Relaxed structures: HfTiSe4

Sheets with different numbers of (100) layers were taken from layered HfTiSe4, stacked as in the bulk. Indices refer to the conventional cell of the ordered crystal (C2/m). On the hexagonal axes of the simpler crystal in which Ti and Hf aren't told apart, (100) is of the type {0001}. Each sheet stands free in vacuum, and its atoms and in-plane lattice relaxed.

A sheet of HfTiSe4 (C2/m), 3 layers, relaxed in PBE+D3(BJ) (VASP):
18
Lattice="6.2381 0 0 0 3.6043 0 0 0 28.1105" pbc="T T F"
Se 5.134 1.802 6.443
Se 2.153 0 6.497
Hf 0.004 0 8.028
Ti 3.118 1.802 8.075
Se 4.116 0 9.608
Se 1.094 1.802 9.633
Se 2.038 0 12.465
Se 5.273 1.802 12.501
Ti 0.017 0 14.055
Hf 3.136 1.802 14.055
Se 4.235 0 15.645
Se 1 1.802 15.609
Se 2.157 0 18.502
Se 5.179 1.802 18.477
Ti 3.155 1.802 20.035
Hf 0.03 0 20.082
Se 4.12 0 21.613
Se 1.139 1.802 21.668
